Relaxed structures: Li8TiO6

One point defect at a time was put into Li8TiO6: O vacancy (next to 4 Li and 1 Ti); O vacancy (next to 6 Li and 1 Ti). The perfect cell has 30 atoms. Its lattice was held, and the atoms relaxed.

A neutral O vacancy (next to 4 Li and 1 Ti) in Li8TiO6 (P63cm), 30-atom cell, relaxed in PBEsol (VASP):
29
Lattice="4.7839 2.762 0 -4.7839 2.762 0 0 0 10.7521" pbc="T T T"
Ti 0 5.393 0.056
Li -2.765 1.614 1.361
Li 2.765 1.614 1.361
Li 0 2.205 1.496
O 0 0.098 1.863
O -1.597 2.779 2.371
O 1.597 2.779 2.371
Li -3.274 3.623 2.936
Li 3.274 3.623 2.936
Li 0 3.854 2.893
Li -1.584 2.772 4.398
Li 1.584 2.772 4.398
O -1.51 0.878 4.871
O 1.51 0.878 4.871
O 0 3.799 4.852
Ti 0 0.008 5.358
Li 0 3.316 6.776
Li -2.848 3.865 6.771
Li 2.848 3.865 6.771
O 0 5.502 7.193
O -1.582 2.75 7.734
O 1.582 2.75 7.734
Li 0 1.669 8.243
Li -3.305 1.912 8.282
Li 3.305 1.912 8.282
Li -1.643 2.786 9.74
Li 1.643 2.786 9.74
O -3.258 1.899 10.219
O 3.258 1.899 10.219

A neutral O vacancy (next to 6 Li and 1 Ti) in Li8TiO6 (P63cm), 30-atom cell, relaxed in PBEsol (VASP):
{"group": "P31m", "cell": {"a": 5.524, "c": 10.752}, "sites": [["Li", "2b", "1/3", "2/3", 0.4074], ["Li", "2b", "1/3", "2/3", 0.9141], ["Li", "3c", 0, 0.3129, 0.2701], ["Li", "3c", 0, 0.4233, 0.6248], ["Li", "3c", 0, 0.6019, 0.1311], ["Li", "3c", 0, 0.6745, 0.7753], ["O", "1a", 0, 0, 0.1681], ["O", "2b", "1/3", "2/3", 0.2185], ["O", "2b", "1/3", "2/3", 0.7211], ["O", "3c", 0, 0.319, 0.4534], ["O", "3c", 0, 0.6835, 0.9537], ["Ti", "1a", 0, 0, 0.4866], ["Ti", "1a", 0, 0, 0.9971]]}
